Relaxed structures: SrReF6

In SrReF6, one Re atom in 4 was replaced by Nb or Sb. All runs used one cell of 32 atoms, in which the atoms and the lattice relaxed.

SrReF6 (R-3), spin-polarized, relaxed in PBEsol (GPAW):
{"group": "R-3", "cell": {"a": 6.06, "c": 15.065}, "sites": [["F", "18f", 0.0352, 0.5682, 0.2416], ["Re", "3b", 0, 0, 0.5], ["Sr", "3a", 0, 0, 0]]}

Nb substituting for Re in SrReF6 (R-3), 1 in 4, spin-polarized, relaxed in PBEsol (GPAW):
{"group": "R-3", "cell": {"a": 12.17, "c": 15.102}, "sites": [["F", "18f", 0.0161, 0.7372, 0.7597], ["F", "18f", 0.0182, 0.2387, 0.7576], ["F", "18f", 0.047, 0.1478, 0.4233], ["F", "18f", 0.0722, 0.8883, 0.9082], ["Nb", "3b", 0, 0, 0.5], ["Re", "9d", 0, 0.5, 0.5], ["Sr", "3a", 0, 0, 0], ["Sr", "9e", 0, 0.5, 0]]}
